Sr2Mg2SeS3 (Pmm2)

This crystal was built from BaMgS2 (Pmmn) by replacing 25% of the S by Se in an ordered pattern, then replacing Ba by Sr.

Our DFT code relaxed the cell in r2SCAN, with our DFT code's soft PAW datasets, plane waves to 500 eV, Gaussian smearing of 0.02 eV. That geometry also served for the hybrid HSE06 (VASP). A copy was also relaxed with PBEsol (our DFT code) and the machine-learned potential PET-OMat-S.

Computing times, on virtual CPUs of a shared AMD EPYC server
Method | k-points | One run
r2SCAN (our DFT code) | 6×5×3 | 52 s on 1 CPU
PBEsol (our DFT code) | 6×5×3 | 32 s on 1 CPU
MS1 (VASP) | 6×5×3 | not given
HSE06 (VASP) | 3×3×2 | not given
HSE06+BSE (VASP) | 6×5×3 | not given
PET-OMat-S | n/a | under 1 s on 1 CPU
One run is the wall time to compute the 8-atom cell from scratch, at fixed geometry with those k-points, plus any analysis of its bands, orbitals and charges, which differs between methods. The time of a method with +BSE in its name includes its semilocal bands and screening, but not the run whose gap it borrows.

The formation energy's elemental references include the S8 molecule.

The crystal is orthorhombic (Pmm2). Its primitive cell in extended XYZ format, in Å:
8
Lattice="0 4.059 0 0 0 4.9936 9.5005 0 0" pbc="T T T"
Mg 5.516 0 0
Mg 3.909 2.03 2.497
Se 8.114 0 0
S 1.425 2.03 2.497
S 5.442 0 2.497
S 4.01 2.03 0
Sr 1.63 0 0
Sr 7.955 2.03 2.497

Band gap (eV): r2SCAN gives 2.58, HSE06 gives 3.06, PBEsol gives 1.92
Formation energy (eV/atom): r2SCAN gives −1.974, PBEsol gives −1.729, PET-OMat-S gives −1.689
Volume per atom (Å³): r2SCAN gives 24.07, PBEsol gives 23.42, PET-OMat-S gives 24.45
Mean static permittivity: r2SCAN gives 13.7, PBEsol gives 15.0
Bulk modulus (GPa): PBEsol gives 53, PET-OMat-S gives 50
Harmonic-mean electron mass (m_e): r2SCAN gives 0.468, PBEsol gives 0.466
Harmonic-mean hole mass (m_e): r2SCAN gives 0.61, PBEsol gives 0.53

In r2SCAN the gap is direct; the valence edge is mainly Se p and S p; the conduction edge is mainly Sr d. Excitons were added by the Bethe-Salpeter equation (HSE06+BSE, in VASP), on r2SCAN bands moved rigidly to the gap of HSE06. The equation's k-mesh and limited bands can put its refractive index 5% off, or 10% near the absorption edge. HSE06's gap is often 1 to 3 eV too narrow in a wide-gap crystal, and about 1 eV in a thin film, which puts the excitons too low by as much, and an index up to 15% too high. In HSE06+BSE, the mean refractive index at 589 nm is 2.46.

At 0 K, r2SCAN finds no imaginary vibration at the zone centre.